Co2AgCu2 (I4mm)

The starting structure is that of Cu (Fm-3m), with 2/5 of the Cu replaced by Co and 1/5 of the Cu replaced by Ag in one ordered arrangement.

How was it computed?
VASP relaxed the cell in PBEsol, with PBE PAW potentials (Co, Cu, Ag), a 500 eV cutoff, Gaussian smearing of 0.1 eV. That geometry also served for SCAN+rVV10 (VASP). A copy was also relaxed with the machine-learned potential PET-OMat-S.

Computing times, on virtual CPUs of a shared Intel Xeon server
Method | k-points | One run
PBEsol (VASP) | 13×13×13 | not given
SCAN+rVV10 (VASP) | 13×13×13 | not given
r2SCAN (VASP) | 13×13×13 | not given
PET-OMat-S | n/a | under 1 s on 1 CPU
PBEsol+DMFT (w2dynamics) | 16×16×16 | 9 min on 16 CPUs
One run is the wall time to compute the 5-atom cell from scratch, at fixed geometry with those k-points, plus any analysis of its bands, orbitals and charges, which differs between methods. DMFT's k-points and times are for primitive cells, which can have fewer atoms, and one run covers its bands and all the iterations of its loop.

SCAN+rVV10 is the meta-GGA SCAN with nonlocal correlation for dispersion forces. The density of states is a broadened average over interpolated bands, and can be 20% or more from the value at the Fermi level itself. Bulk Co2AgCu2 was computed with parallel spins. At its relaxed geometry under PBEsol, the lower of two antiparallel starts ends within 15 meV per magnetic atom, so the true order is left open.

Where are the atoms?
The crystal is tetragonal (I4mm). Its primitive cell in extended XYZ format, in Å:
5
Lattice="0 -2.6294 0 -2.6294 0 0 1.3147 -1.3147 -8.7437" pbc="T T T"
Co 0 -2.629 -0.035
Co -1.315 -1.315 -1.453
Cu -1.315 -1.315 -5.438
Cu 0 -2.629 -7.1
Ag 0 -2.629 -3.463

What is known of its stability?
At 0 K, PET-OMat-S finds no imaginary vibration in a supercell of 80 atoms. In PBEsol it is unstable against its elements.

What does the calculation predict?
Property | Method and value
Formation energy (eV/atom) | PBEsol gives 0.157, PET-OMat-S gives 0.153
Spin moment per atom (μB) | PBEsol gives 0.61, SCAN+rVV10 gives 0.69
Volume per atom (Å³) | PBEsol gives 12.09, PET-OMat-S gives 12.66
Bulk modulus (GPa) | PET-OMat-S gives 137
Density of states at E_F (states/eV per atom) | PBEsol gives 0.63, SCAN+rVV10 gives 0.47

It has no band gap in PBEsol, and the states at the Fermi level are mainly Co d. Dynamical mean-field theory (PBEsol+DMFT in w2dynamics; U = 7.3 eV and J = 0.88 eV on Co d) describes the paramagnet at 600 K. Such results depend on U and J. The paramagnet is a metal whose quasiparticles are damped, so its mass enhancement is rough. It has a mass enhancement of 2.8 and unscreened d moments of up to 1.0 μB.